BaLi2 (P6/mmm)

This crystal was built from BaAu2 (P6/mmm) by replacing Au by Li.

How was it computed?
The geometry is from PBE (VASP, 520 eV cutoff) under symmetry constraints. Values from the machine-learned potential PET-OMat-S follow a separate relaxation.

Computing times, on virtual CPUs of a shared server
Method | k-points | One run
PBE (VASP) | 9×9×9 | not given
r2SCAN (GPAW) | 9×9×9 | 2.9 min on 2 CPUs
PET-OMat-S | n/a | 1.1 s on 1 CPU
One run is the wall time to compute the 3-atom cell from scratch, at fixed geometry with those k-points, plus any analysis of its bands, orbitals and charges, which differs between methods.

A machine-learned potential finds that this structure, once disturbed, distorts and gains at least 37 meV per atom. PBE: This metal's shear constants change too much with the k-mesh or smearing to give. The plasma energy is the unscreened one, from the bands' slopes on the Fermi surface, which was sampled on a fine grid of its own, and not on the k-mesh. It is not the plasmon's energy, which is shifted by transitions between bands. Among metals that have been measured, Drude fits to optical data mostly come within 10% of such values for simple and noble metals. They are up to about 40% lower for transition metals and their compounds, and lower still for strongly correlated ones. The mean over directions is a root mean square. The product ρλ of resistivity and mean free path follows from the Fermi surface alone, which was sampled on a fine grid of its own, and not on the k-mesh. It assumes one mean free path λ for all electrons, and gives neither ρ nor λ by itself. The smaller it is, the less resistivity a thin film's or wire's surfaces add. As a guide to real films it is rough: among metals that have been measured, fits to resistivity against thickness match it for some, and are larger for most, at times tenfold. The mean over directions is a harmonic one, and can be far from the value in any one direction: here the values in the basal plane and along c differ by a factor of up to 1.7.

Where are the atoms?
The crystal is hexagonal (P6/mmm). Its primitive cell in POSCAR format:
BaLi2
1.0
5.2916 0 0
-2.6458 4.5826 0
0 0 4.6567
Ba Li
1 2
Direct
0 0 0
0.6667 0.3333 0.5
0.3333 0.6667 0.5

What does the calculation predict?
Method | Formation energy (eV/atom) | Volume per atom (Å³) | Drude plasma energy (mean over directions), in eV | Resistivity times mean free path, ρλ (mean over directions), in 10⁻¹⁶ Ω m²
PBE | 0.052 | 37.64 | 3.35 | 21.2
PET-OMat-S | 0.062 | 37.56 | n/a | n/a

It has no band gap in PBE, and the states at the Fermi level are mainly Ba d and Li p.

What is known of its stability?
At 0 K, PBE finds no imaginary vibration at the zone centre, though PET-OMat-S finds it unstable, with imaginary vibration in a supercell of 24 atoms (down to 47i cm⁻¹). In PBE it is unstable against its elements.